Relaxed structures: Pd4ZnCuAl2

In Pd4ZnCuAl2, every Pd atom was replaced by Li, Ni, Ag or Pt. Each began in the structure of Pd4ZnCuAl2, and the atoms and the lattice relaxed within its symmetry.

Pd4ZnCuAl2 (Cmmm), relaxed in PBEsol (our DFT code):
{"group": "Cmmm", "cell": {"a": 5.661, "b": 6.811, "c": 5.652}, "sites": [["Al", "2b", 0, 0.5, 0], ["Al", "2d", 0, 0, 0.5], ["Cu", "2c", 0, 0.5, 0.5], ["Pd", "8m", 0.25, 0.25, 0.2503], ["Zn", "2a", 0, 0, 0]]}

Pd4ZnCuAl2 (Cmmm), relaxed in N12 (VASP):
{"group": "Cmmm", "cell": {"a": 5.749, "b": 6.715, "c": 5.729}, "sites": [["Al", "2b", 0, 0.5, 0], ["Al", "2d", 0, 0, 0.5], ["Cu", "2c", 0, 0.5, 0.5], ["Pd", "8m", 0.25, 0.25, 0.25], ["Zn", "2a", 0, 0, 0]]}

Pd4ZnCuAl2 (Cmmm), relaxed in HSEsol (our DFT code):
{"group": "Cmmm", "cell": {"a": 5.675, "b": 6.716, "c": 5.674}, "sites": [["Al", "2b", 0, 0.5, 0], ["Al", "2d", 0, 0, 0.5], ["Cu", "2c", 0, 0.5, 0.5], ["Pd", "8m", 0.25, 0.25, 0.2499], ["Zn", "2a", 0, 0, 0]]}

Li4ZnCuAl2 (Cmmm), unstable to distortion according to a learned potential, relaxed in N12 (VASP):
{"group": "Cmmm", "cell": {"a": 5.23, "b": 8.526, "c": 5.221}, "sites": [["Al", "2b", 0, 0.5, 0], ["Al", "2d", 0, 0, 0.5], ["Cu", "2c", 0, 0.5, 0.5], ["Li", "8m", 0.25, 0.25, 0.2517], ["Zn", "2a", 0, 0, 0]]}

Li4ZnCuAl2 (Cmmm), unstable to distortion according to a learned potential, relaxed in r2SCAN (our DFT code):
{"group": "Cmmm", "cell": {"a": 5.238, "b": 8.598, "c": 5.228}, "sites": [["Al", "2b", 0, 0.5, 0], ["Al", "2d", 0, 0, 0.5], ["Cu", "2c", 0, 0.5, 0.5], ["Li", "8m", 0.25, 0.25, 0.252], ["Zn", "2a", 0, 0, 0]]}

Li4ZnCuAl2 (Cmmm), unstable to distortion according to a learned potential, relaxed in HSE06 (our DFT code):
{"group": "Cmmm", "cell": {"a": 5.266, "b": 8.641, "c": 5.308}, "sites": [["Al", "2b", 0, 0.5, 0], ["Al", "2d", 0, 0, 0.5], ["Cu", "2c", 0, 0.5, 0.5], ["Li", "8m", 0.25, 0.25, 0.2521], ["Zn", "2a", 0, 0, 0]]}

Ni4ZnCuAl2 (Cmmm), relaxed in N12 (VASP):
{"group": "Cmmm", "cell": {"a": 5.301, "b": 6.532, "c": 5.292}, "sites": [["Al", "2b", 0, 0.5, 0], ["Al", "2d", 0, 0, 0.5], ["Cu", "2c", 0, 0.5, 0.5], ["Ni", "8m", 0.25, 0.25, 0.2508], ["Zn", "2a", 0, 0, 0]]}

Ni4ZnCuAl2 (Cmmm), relaxed in r2SCAN (our DFT code):
{"group": "Cmmm", "cell": {"a": 5.327, "b": 6.458, "c": 5.325}, "sites": [["Al", "2b", 0, 0.5, 0], ["Al", "2d", 0, 0, 0.5], ["Cu", "2c", 0, 0.5, 0.5], ["Ni", "8m", 0.25, 0.25, 0.251], ["Zn", "2a", 0, 0, 0]]}

Ni4ZnCuAl2 (Cmmm), relaxed in HSE06 (our DFT code):
{"group": "Cmmm", "cell": {"a": 5.357, "b": 6.427, "c": 5.368}, "sites": [["Al", "2b", 0, 0.5, 0], ["Al", "2d", 0, 0, 0.5], ["Cu", "2c", 0, 0.5, 0.5], ["Ni", "8m", 0.25, 0.25, 0.25], ["Zn", "2a", 0, 0, 0]]}

Ag4ZnCuAl2 (Cmmm), unstable to distortion according to a learned potential, relaxed in N12 (VASP):
{"group": "Cmmm", "cell": {"a": 6.207, "b": 6.259, "c": 6.414}, "sites": [["Ag", "8m", 0.25, 0.25, 0.2528], ["Al", "2b", 0, 0.5, 0], ["Al", "2d", 0, 0, 0.5], ["Cu", "2c", 0, 0.5, 0.5], ["Zn", "2a", 0, 0, 0]]}

Ag4ZnCuAl2 (Cmmm), unstable to distortion according to a learned potential, relaxed in r2SCAN (our DFT code):
{"group": "Cmmm", "cell": {"a": 6.174, "b": 6.234, "c": 6.405}, "sites": [["Ag", "8m", 0.25, 0.25, 0.2527], ["Al", "2b", 0, 0.5, 0], ["Al", "2d", 0, 0, 0.5], ["Cu", "2c", 0, 0.5, 0.5], ["Zn", "2a", 0, 0, 0]]}

Ag4ZnCuAl2 (Cmmm), unstable to distortion according to a learned potential, relaxed in HSE06 (our DFT code):
{"group": "Cmmm", "cell": {"a": 6.134, "b": 6.138, "c": 6.702}, "sites": [["Ag", "8m", 0.25, 0.25, 0.2529], ["Al", "2b", 0, 0.5, 0], ["Al", "2d", 0, 0, 0.5], ["Cu", "2c", 0, 0.5, 0.5], ["Zn", "2a", 0, 0, 0]]}

Pt4ZnCuAl2 (Cmmm), relaxed in N12 (VASP):
{"group": "Cmmm", "cell": {"a": 5.662, "b": 6.923, "c": 5.665}, "sites": [["Al", "2b", 0, 0.5, 0], ["Al", "2d", 0, 0, 0.5], ["Cu", "2c", 0, 0.5, 0.5], ["Pt", "8m", 0.25, 0.25, 0.2504], ["Zn", "2a", 0, 0, 0]]}

Pt4ZnCuAl2 (Cmmm), relaxed in r2SCAN (our DFT code):
{"group": "Cmmm", "cell": {"a": 5.662, "b": 6.966, "c": 5.666}, "sites": [["Al", "2b", 0, 0.5, 0], ["Al", "2d", 0, 0, 0.5], ["Cu", "2c", 0, 0.5, 0.5], ["Pt", "8m", 0.25, 0.25, 0.2506], ["Zn", "2a", 0, 0, 0]]}

Pt4ZnCuAl2 (Cmmm), relaxed in HSEsol (our DFT code):
{"group": "Cmmm", "cell": {"a": 5.624, "b": 6.926, "c": 5.619}, "sites": [["Al", "2b", 0, 0.5, 0], ["Al", "2d", 0, 0, 0.5], ["Cu", "2c", 0, 0.5, 0.5], ["Pt", "8m", 0.25, 0.25, 0.2503], ["Zn", "2a", 0, 0, 0]]}

Pt4ZnCuAl2 (Cmmm), relaxed in HSE06 (our DFT code):
{"group": "Cmmm", "cell": {"a": 5.667, "b": 6.978, "c": 5.662}, "sites": [["Al", "2b", 0, 0.5, 0], ["Al", "2d", 0, 0, 0.5], ["Cu", "2c", 0, 0.5, 0.5], ["Pt", "8m", 0.25, 0.25, 0.2502], ["Zn", "2a", 0, 0, 0]]}

Ag4ZnCuAl2 (Cmmm), held on the lattice of Pd4ZnCuAl2, relaxed in PBEsol (our DFT code):
{"group": "Cmmm", "cell": {"a": 5.661, "b": 6.811, "c": 5.652}, "sites": [["Ag", "8m", 0.25, 0.25, 0.2512], ["Al", "2b", 0, 0.5, 0], ["Al", "2d", 0, 0, 0.5], ["Cu", "2c", 0, 0.5, 0.5], ["Zn", "2a", 0, 0, 0]]}

Ag4ZnCuAl2 (Cmmm), held on the lattice of Pd4ZnCuAl2, relaxed in N12 (VASP):
{"group": "Cmmm", "cell": {"a": 5.749, "b": 6.716, "c": 5.728}, "sites": [["Ag", "8m", 0.25, 0.25, 0.2514], ["Al", "2b", 0, 0.5, 0], ["Al", "2d", 0, 0, 0.5], ["Cu", "2c", 0, 0.5, 0.5], ["Zn", "2a", 0, 0, 0]]}

Ag4ZnCuAl2 (Cmmm), held on the lattice of Pd4ZnCuAl2, relaxed in r2SCAN (our DFT code):
{"group": "Cmmm", "cell": {"a": 5.724, "b": 6.756, "c": 5.709}, "sites": [["Ag", "8m", 0.25, 0.25, 0.2513], ["Al", "2b", 0, 0.5, 0], ["Al", "2d", 0, 0, 0.5], ["Cu", "2c", 0, 0.5, 0.5], ["Zn", "2a", 0, 0, 0]]}

Ag4ZnCuAl2 (Cmmm), held on the lattice of Pd4ZnCuAl2, relaxed in HSE06 (our DFT code):
{"group": "Cmmm", "cell": {"a": 5.746, "b": 6.746, "c": 5.74}, "sites": [["Ag", "8m", 0.25, 0.25, 0.2513], ["Al", "2b", 0, 0.5, 0], ["Al", "2d", 0, 0, 0.5], ["Cu", "2c", 0, 0.5, 0.5], ["Zn", "2a", 0, 0, 0]]}
